Magnetic moments of BaFe2As2O8 (R-3)

The starting structure is that of BaNi2As2O8 (R-3), with Ni replaced by Fe.

VASP relaxed the atoms and the lattice in PBE+U, with PBE PAW potentials (O, Fe_pv, As, Ba_sv_GW), a 520 eV cutoff, Gaussian smearing of 0.05 eV, U = 5.3 eV on Fe d and 5×5×5 k-points along the computed cell's own vectors. r2SCAN was run once at that geometry, with no U, from the same starting spins. The spins are collinear and spin–orbit coupling is left out, so no moment has an orbital part. An atom's moment is the part within a sphere round it, so the atoms' moments needn't add up to the cell's. In a test, such moments on V to Ni lay typically 0.2 to 0.4 μB from measured ordered moments. In a test, a search of spin orders like the one below ended with antiparallel spins for three in four known antiferromagnets, and with parallel ones for seven in eight ferromagnets.

Computing times, on virtual CPUs of a shared server
Method | k-points | Work | Runs | Total CPU time
PBE+U (VASP) | 5×5×5 | 1 cell of 13 atoms, relaxed | 8 | 2.5 h
r2SCAN (VASP) | 5×5×5 | 1 cell of 13 atoms, fixed geometry | 1 | 15 min
A total includes any relaxation, mostly from another method's geometry, and further runs for band edges, spin states, other properties or references, whose cells and meshes can differ.

The PBE+U formation energy is against the pure elements, each relaxed by the same method but with no U on Fe. It includes the fitted corrections of Wang et al. (2021) that the Materials Project uses: −0.687 eV for each O and −2.256 eV for each Fe. In a test on known compounds, such values lay typically 0.05 eV per atom from measured enthalpies, and over 0.18 in one case of ten. It doesn't show whether the crystal is stable against other compounds.

The crystal is trigonal, R-3 (No. 148, hexagonal axes), with a = 5.088 Å, c = 24.283 Å. These and the sites are of the conventional cell, and the computed one has 13 atoms.

Element | Site | Position | Spin moment in PBE+U (μB) | Spin moment in r2SCAN (μB)
O | 6c | 0, 0, 0.1445 | 0.01 | 0.02
O | 18f | 0.0114, 0.3304, 0.0519 | 0.05 | 0.08
Fe | 6c | 0, 0, 0.3305 | 3.78 | 3.66
As | 6c | 0, 0, 0.0747 | 0.00 | 0.01
Ba | 3b | 0, 0, 1/2 | 0.00 | 0.00

Property | Method and value
Net spin moment of the 13-atom cell | PBE+U gives 8.00 μB, r2SCAN gives 8.00 μB
Formation energy | PBE+U gives −1.933 eV/atom
Volume | PBE+U gives 13.96 Å³ per atom

In PBE+U the state given has parallel spins, and a gap at the computed k-points. Its spins started with sizes of 5 μB on Fe. The crystal was first relaxed from a start with parallel spins, and two other patterns of signs were then tried at that geometry. The first state is the one given. The nearest other had antiparallel spins that cancel, and lay within 1 meV per atom of Fe of it, above or below. So small a difference leaves the true order open. The relaxation kept the symmetry of the atoms and their starting spins. Any distortions of under 0.02 Å were then averaged out.